Computed properties of CsCuSe (Cmcm)

CsCuSe was modelled from CsCuO (Cmcm) by replacing O by Se.

HSE06: hybrid DFT (VASP), gave the structure
r2SCAN: meta-GGA DFT (VASP), relaxed for itself
MACE-MPA-0: machine-learned potential, relaxed for itself
SCAN: meta-GGA DFT (GPAW), at the HSE06 geometry

Computing times, on virtual CPUs of a shared AMD EPYC server
Method | k-points | One run
HSE06 (VASP) | 3×3×3 | not given
r2SCAN (VASP) | 4×4×5 | not given
SCAN (GPAW) | 4×4×5 | 7.7 min on 4 CPUs
MS-PBEl (VASP) | 4×4×5 | not given
DD-PBE0 (VASP) | 3×3×3 | not given
MACE-MPA-0 | n/a | under 1 s on 1 CPU
One run is the wall time to compute the 6-atom cell from scratch, at fixed geometry with those k-points, plus any analysis of its bands, orbitals and charges, which differs between methods. One run of DD-PBE0 (VASP) leaves out the run for its permittivity. Semilocal runs correct the energies, forces and stresses of HSE06 (VASP) for a coarse k-mesh, and a single run's time leaves them out.

The HSE06 k-mesh is coarse, which can put its gap about 0.05 eV off.

The crystal is orthorhombic (Cmcm). Its primitive cell in POSCAR format:
CsCuSe
1.0
3.6009 -6.2633 0
3.6009 6.2633 0
0 0 5.8217
Se Cu Cs
2 2 2
Direct
0.1397 0.8603 0.25
0.8603 0.1397 0.75
0 0 0
0 0 0.5
0.6928 0.3072 0.25
0.3072 0.6928 0.75

Cs has 4 Se at 3.59 to 3.66 Å.

Property | Method and value
Band gap (eV) | HSE06 gives 2.54, r2SCAN gives 1.75, SCAN gives 1.80
Formation energy (eV/atom) | HSE06 gives −0.851, r2SCAN gives −0.796, MACE-MPA-0 gives −0.702
Volume per atom (Å³) | HSE06 gives 43.77, r2SCAN gives 41.01, MACE-MPA-0 gives 44.25
Harmonic-mean electron mass (m_e) | r2SCAN gives 0.508
Harmonic-mean hole mass (m_e) | r2SCAN gives 1.33
Highest TO phonon at Γ (cm⁻¹) | MACE-MPA-0 gives 301

In HSE06 the valence edge is mainly Se p and Cu d. The hybrid DD-PBE0 in the program VASP disagrees on the band gap, giving 3.45 eV.

At 0 K, PBEsol in the program VASP finds it unstable against strain, though local-orbital AM05 in the program SIESTA finds no imaginary vibration at the zone centre.